Relaxed structures: Ba2N

Films of Ba2N were cut with (11-20) or (10-11) faces. Each has the bulk's composition, and bare surfaces. The in-plane lattice was held at the bulk's, and all atoms relaxed.

The (11-20) surface of Ba2N (R-3m), 9.9 Å film, relaxed in r2SCAN (VASP):
15
Lattice="7.98 0.0044 0 -2.0195 6.6468 0 0 0 20.882" pbc="T T F"
Ba 0.786 1.785 6.28
Ba 5.174 4.866 6.28
N -1.01 3.323 6.944
N 0 0 8.228
Ba 5.821 1.681 8.441
Ba 0.139 4.971 8.441
Ba 0.969 1.651 10.441
N -1.01 3.323 10.441
Ba 4.992 5 10.441
Ba 5.821 1.681 12.441
Ba 0.139 4.971 12.441
N 0 0 12.654
N -1.01 3.323 13.938
Ba 0.786 1.785 14.602
Ba 5.174 4.866 14.602

The (11-20) surface of Ba2N (R-3m), 9.9 Å film, relaxed in rev-vdW-DF2 (CP2K):
15
Lattice="7.8999 -0.0361 0 -2.033 6.6914 0 0 0 20.882" pbc="T T F"
Ba 0.846 1.773 6.244
Ba 5.021 4.882 6.244
N -1.017 3.346 6.88
N 0 0 8.262
Ba 5.717 1.66 8.434
Ba 0.149 4.995 8.434
Ba 1.021 1.642 10.441
N -1.017 3.346 10.441
Ba 4.845 5.013 10.441
Ba 5.717 1.66 12.448
Ba 0.149 4.995 12.448
N 0 0 12.62
N -1.017 3.346 14.002
Ba 0.846 1.773 14.638
Ba 5.021 4.882 14.638

The (10-11) surface of Ba2N (R-3m), 10.1 Å film, relaxed in r2SCAN (VASP):
9
Lattice="7.98 0.0038 0 -1.0098 3.8816 0 0 0 21.5519" pbc="T T F"
Ba 1.368 0.356 6.651
N -0.427 1.961 7.685
Ba 5.277 3.445 8.095
Ba 0.206 2.126 10.186
N 5.958 3.622 10.776
Ba 4.741 1.233 11.366
Ba 6.64 3.799 13.457
N 5.374 1.398 13.867
Ba 3.578 3.003 14.901

The (10-11) surface of Ba2N (R-3m), 10.1 Å film, relaxed in PBEsol (GPAW):
9
Lattice="7.8367 -0.0019 0 -0.9944 3.8224 0 0 0 21.5519" pbc="T T F"
Ba 1.434 0.373 6.705
N -0.379 1.942 7.727
Ba 5.193 3.391 8.1
Ba 0.238 2.102 10.226
N 5.849 3.562 10.776
Ba 4.617 1.201 11.326
Ba 6.505 3.733 13.452
N 5.235 1.362 13.825
Ba 3.422 2.931 14.847

The (10-11) surface of Ba2N (R-3m), 10.1 Å film, relaxed in rev-vdW-DF2 (CP2K):
9
Lattice="7.8999 -0.0309 0 -1.0165 3.9076 0 0 0 21.5519" pbc="T T F"
Ba 1.422 0.37 6.572
N -0.436 1.972 7.633
Ba 5.166 3.43 8.063
Ba 0.237 2.148 10.166
N 5.883 3.616 10.776
Ba 4.646 1.209 11.386
Ba 6.599 3.803 13.489
N 5.319 1.384 13.919
Ba 3.46 2.986 14.98
